Crystal record: HfMo2SnS8 (C2/m)

This crystal was built from HfTi2SnS8 (C2/m; itself made from SnS2 by substitution) by replacing Ti by Mo.

We optimised the atoms and lattice with plane-wave PBE in VASP, keeping the symmetry. For comparison we relaxed it with the machine-learned potential PET-OMAD-S.

Computing times, on virtual CPUs of a shared server
Method | k-points | One run
PBE (VASP) | 5×5×5 | 3.7 min on 2 CPUs
SCAN (VASP) | 5×5×5 | 3.4 min on 8 CPUs
HSE06 (VASP) | 3×3×3 | 9.7 min on 16 CPUs
PET-OMAD-S | n/a | under 1 s on 1 CPU
One run is the wall time to compute the 12-atom cell from scratch, at fixed geometry with those k-points, plus any analysis of its bands, orbitals and charges, which differs between methods.

A machine-learned potential finds that this structure, once disturbed, distorts and gains at least 7 meV per atom. The density of states is a broadened average over interpolated bands, and can be 20% or more from the value at the Fermi level itself. The formation energy's elemental references include the S8 molecule.

Property | Method and value
Formation energy (eV/atom) | PBE gives −0.710, PET-OMAD-S gives −0.770
Volume per atom (Å³) | PBE gives 21.84, PET-OMAD-S gives 20.37
Bulk modulus (GPa) | PET-OMAD-S gives 38
Density of states within 0.4 eV of E_F (states/eV per atom) | PBE gives 0.51

It has no band gap in PBE, and the states at the Fermi level are mainly Mo d and S p.

At 0 K, PET-OMAD-S finds it unstable, with imaginary vibration at the zone centre (down to 165i cm⁻¹).

The crystal is monoclinic (C2/m). Its primitive cell in fractional coordinates:
a, b, c = 6.954, 6.954, 7.654 Å; α, β, γ = 118.39°, 118.39°, 57.41°
S 0.2468 0.2468 0.2292
S 0.7483 0.222 0.2252
S 0.222 0.7483 0.2252
S 0.2534 0.2534 0.7691
S 0.7532 0.7532 0.7708
S 0.2517 0.778 0.7748
S 0.778 0.2517 0.7748
S 0.7466 0.7466 0.2309
Mo 0 0.5 0
Mo 0.5 0 0
Sn 0.5 0.5 0.5
Hf 0.5 0.5 0